Relaxed structures: TaNbO5

In TaNbO5 at 8 GPa, every Nb atom was replaced by V or Sb. Each began in the structure of TaNbO5, and the atoms and the lattice relaxed at 8 GPa within its symmetry.

TaVO5 (P21/m), at 8 GPa, relaxed in PBEsol:
{"group": "P2_1/m", "cell": {"a": 3.836, "b": 3.662, "c": 12.226, "beta": 90.25}, "sites": [["O", "2e", 0.0002, 0.75, 0.435], ["O", "2e", 0.0032, 0.75, 0.7684], ["O", "2e", 0.008, 0.25, 0.9335], ["O", "2e", 0.4879, 0.25, 0.0912], ["O", "2e", 0.4963, 0.75, 0.6131], ["Ta", "2e", 0.0096, 0.25, 0.3853], ["V", "2e", 0.0972, 0.75, 0.9088]]}

TaSbO5 (Pmma), at 8 GPa, relaxed in PBEsol:
{"group": "Pmma", "cell": {"a": 3.836, "b": 3.794, "c": 12.742}, "sites": [["O", "2e", 0.25, 0, 0.2495], ["O", "2e", 0.25, 0, 0.5621], ["O", "2e", 0.25, 0, 0.9337], ["O", "2f", 0.25, 0.5, 0.095], ["O", "2f", 0.25, 0.5, 0.3994], ["Sb", "2e", 0.25, 0, 0.3977], ["Ta", "2e", 0.25, 0, 0.1028]]}
